Relaxed structures: HfZrTi2O8

In HfZrTi2O8, a fraction x of the Ti atoms was replaced by Ge. Every composition used one cell of 12 atoms with 2 of these sites, and the atoms and the lattice relaxed.

HfZrTi2O8 (P422), unstable to distortion according to a learned potential, relaxed in PBEsol+U (VASP):
{"group": "P422", "cell": {"a": 5.052, "c": 4.899}, "sites": [["Hf", "1d", 0.5, 0.5, 0.5], ["O", "8p", 0.2005, 0.3022, 0.7444], ["Ti", "2e", 0, 0.5, 0], ["Zr", "1b", 0, 0, 0.5]]}

HfZrTi2O8 (P422), unstable to distortion according to a learned potential, relaxed in r2SCAN+rVV10 (VASP):
{"group": "P422", "cell": {"a": 5.057, "c": 4.868}, "sites": [["Hf", "1d", 0.5, 0.5, 0.5], ["O", "8p", 0.1965, 0.3066, 0.7449], ["Ti", "2e", 0, 0.5, 0], ["Zr", "1b", 0, 0, 0.5]]}

HfZrTiGeO8 (P222), relaxed in PBEsol (GPAW):
{"group": "P222", "cell": {"a": 4.817, "b": 5.052, "c": 5.065}, "sites": [["Ge", "1a", 0, 0, 0], ["Hf", "1e", 0.5, 0.5, 0], ["O", "4u", 0.2366, 0.1959, 0.1928], ["O", "4u", 0.2718, 0.3104, 0.6885], ["Ti", "1g", 0, 0.5, 0.5], ["Zr", "1f", 0.5, 0, 0.5]]}

HfZrTiGeO8 (P222), relaxed in PBEsol+U (VASP):
{"group": "P222", "cell": {"a": 4.85, "b": 5.053, "c": 5.053}, "sites": [["Ge", "1a", 0, 0, 0], ["Hf", "1f", 0.5, 0, 0.5], ["O", "4u", 0.2331, 0.1956, 0.8012], ["O", "4u", 0.2762, 0.3074, 0.3097], ["Ti", "1g", 0, 0.5, 0.5], ["Zr", "1e", 0.5, 0.5, 0]]}

HfZrTiGeO8 (P222), relaxed in r2SCAN+rVV10 (VASP):
{"group": "P222", "cell": {"a": 4.811, "b": 5.057, "c": 5.06}, "sites": [["Ge", "1a", 0, 0, 0], ["Hf", "1f", 0.5, 0, 0.5], ["O", "4u", 0.2345, 0.191, 0.8062], ["O", "4u", 0.273, 0.31, 0.3134], ["Ti", "1g", 0, 0.5, 0.5], ["Zr", "1e", 0.5, 0.5, 0]]}

HfZrGe2O8 (P422), relaxed in r2SCAN (VASP):
{"group": "P422", "cell": {"a": 5.113, "c": 4.697}, "sites": [["Ge", "2e", 0, 0.5, 0], ["Hf", "1d", 0.5, 0.5, 0.5], ["O", "8p", 0.1857, 0.3175, 0.7463], ["Zr", "1b", 0, 0, 0.5]]}

HfZrGe2O8 (P422), relaxed in PBEsol (GPAW):
{"group": "P422", "cell": {"a": 5.105, "c": 4.709}, "sites": [["Ge", "2e", 0, 0.5, 0], ["Hf", "1d", 0.5, 0.5, 0.5], ["O", "8p", 0.1873, 0.3136, 0.7454], ["Zr", "1b", 0, 0, 0.5]]}

HfZrGe2O8 (P422), relaxed in PBEsol+U (VASP):
{"group": "P422", "cell": {"a": 5.103, "c": 4.722}, "sites": [["Ge", "2e", 0, 0.5, 0], ["Hf", "1d", 0.5, 0.5, 0.5], ["O", "8p", 0.1891, 0.3137, 0.7446], ["Zr", "1b", 0, 0, 0.5]]}

HfZrGe2O8 (P422), relaxed in r2SCAN+rVV10 (VASP):
{"group": "P422", "cell": {"a": 5.1, "c": 4.691}, "sites": [["Ge", "2e", 0, 0.5, 0], ["Hf", "1d", 0.5, 0.5, 0.5], ["O", "8p", 0.1861, 0.3172, 0.7463], ["Zr", "1b", 0, 0, 0.5]]}
